Crystal record: Mg2Pd4In3 (P-3m1)

The starting structure is a calculated one from the Alexandria database (agm005639675).

Method
r2SCAN: meta-GGA DFT (our DFT code), gave the structure
PBEsol: plane-wave DFT (our DFT code), relaxed for itself
SevenNet-0: machine-learned potential, relaxed for itself

Computing times, on virtual CPUs of a shared Intel Xeon server
Method | k-points | One run
r2SCAN (our DFT code) | 8×8×4 | 84 s on 1 CPU
r2SCAN (VASP) | 8×8×4 | not given
PBEsol (our DFT code) | 8×8×4 | 54 s on 1 CPU
r2SCAN+SOC (our DFT code) | 8×8×4 | 74 s on 2 CPUs
HSE06 (our DFT code) | 8×8×4 | 96 s on 8 CPUs
SevenNet-0 | n/a | under 1 s on 1 CPU
One run is the wall time to compute the 9-atom cell from scratch, at fixed geometry with those k-points, plus any analysis of its bands, orbitals and charges, which differs between methods.

The density of states is a broadened average over interpolated bands, and can be 20% or more from the value at the Fermi level itself.

Structure
The crystal is trigonal (P-3m1). Its primitive cell in POSCAR format:
Mg2Pd4In3
1.0
2.2849 -3.9576 0
2.2849 3.9576 0
0 0 8.6856
Mg Pd In
2 4 3
Direct
0.6667 0.3333 0.2088
0.3333 0.6667 0.7912
0 0 0.3254
0 0 0.6746
0.6667 0.3333 0.8948
0.3333 0.6667 0.1052
0 0 0
0.6667 0.3333 0.5816
0.3333 0.6667 0.4184

Properties
Property | Method and value
Formation energy (eV/atom) | r2SCAN gives −0.592, PBEsol gives −0.561, SevenNet-0 gives −0.569
Volume per atom (Å³) | r2SCAN gives 17.45, PBEsol gives 17.16, SevenNet-0 gives 18.02
Bulk modulus (GPa) | PBEsol gives 108
Density of states at E_F (states/eV per atom) | r2SCAN gives 0.36, PBEsol gives 0.38
Highest phonon at Γ (cm⁻¹) | PBEsol gives 244, SevenNet-0 gives 209

It has no band gap in r2SCAN. It has none in HSE06 either.

Stability
At 0 K, SevenNet-0 finds almost no stiffness against one strain.